Relaxed structures: SnSiMoO6

In SnSiMoO6, every Mo atom was replaced by Cr or W. Each began in the structure of SnSiMoO6, and the atoms and the lattice relaxed within its symmetry.

SnSiCrO6 (R3), held on the lattice of SnSiMoO6, spin-polarized, relaxed in rev-vdW-DF2 (VASP):
{"group": "R3", "cell": {"a": 5.072, "c": 13.853}, "sites": [["Cr", "3a", 0, 0, 0.8269], ["O", "9b", 0.015, 0.6482, 0.2368], ["O", "9b", 0.0742, 0.3875, 0.3905], ["Si", "3a", 0, 0, 0.6356], ["Sn", "3a", 0, 0, 0.3216]]}
